Relaxed structures: PdCo2NiGe2

Films of PdCo2NiGe2 with (11-20) faces were cut to different thicknesses. Each has the bulk's composition, and bare surfaces. The in-plane lattice was held at the bulk's, and all atoms relaxed.

The (11-20) surface of PdCo2NiGe2 (P3m1), 4.0 Å film, spin-polarized, relaxed in PBEsol:
12
Lattice="5.232 0 0 0 6.9157 0 0 0 14.9968" pbc="T T F"
Ge 1.251 5.618 6.323
Ge 3.992 1.29 6.396
Ni 3.716 5.755 6.417
Co 1.595 1.158 6.496
Pd 5.199 3.45 6.685
Co 2.559 3.477 6.754
Co 2.559 0.019 8.243
Pd 5.199 6.908 8.312
Co 1.595 4.616 8.501
Ni 3.716 2.297 8.58
Ge 3.992 4.747 8.601
Ge 1.251 2.16 8.674

The (11-20) surface of PdCo2NiGe2 (P3m1), 6.0 Å film, spin-polarized, relaxed in PBEsol:
18
Lattice="5.232 0 0 0 6.9157 0 0 0 16.9937" pbc="T T F"
Ge 3.751 1.286 6.41
Pd 5.219 3.423 6.436
Ge 1.506 5.624 6.43
Co 1.329 1.096 6.497
Ni 3.997 5.825 6.498
Co 2.586 3.468 6.753
Pd 5.227 0.046 8.497
Ge 1.459 2.27 8.497
Ni 4.087 2.321 8.497
Co 1.049 4.606 8.497
Ge 3.743 4.667 8.497
Co 2.596 6.89 8.497
Co 2.586 3.468 10.24
Co 1.329 1.096 10.497
Ni 3.997 5.825 10.495
Ge 3.751 1.286 10.584
Pd 5.219 3.423 10.557
Ge 1.506 5.624 10.564

The (11-20) surface of PdCo2NiGe2 (P3m1), 8.0 Å film, spin-polarized, relaxed in PBEsol:
24
Lattice="5.232 0 0 0 6.9157 0 0 0 18.9905" pbc="T T F"
Co 1.523 1.075 6.442
Ge 3.877 1.328 6.4
Ge 1.381 5.58 6.42
Ni 3.726 5.851 6.42
Pd 5.231 3.448 6.499
Co 2.605 3.446 6.747
Pd 5.225 0 8.278
Ge 3.729 4.646 8.444
Co 2.6 0.009 8.532
Ge 1.491 2.282 8.467
Ni 4.095 2.329 8.599
Co 1.142 4.584 8.589
Co 1.142 1.126 10.402
Ni 4.095 5.787 10.391
Ge 3.729 1.188 10.546
Co 2.6 3.467 10.458
Ge 1.491 5.74 10.524
Pd 5.225 3.458 10.712
Co 2.605 6.904 12.243
Co 1.523 4.533 12.548
Pd 5.231 6.906 12.492
Ge 1.381 2.123 12.57
Ni 3.726 2.393 12.571
Ge 3.877 4.786 12.591
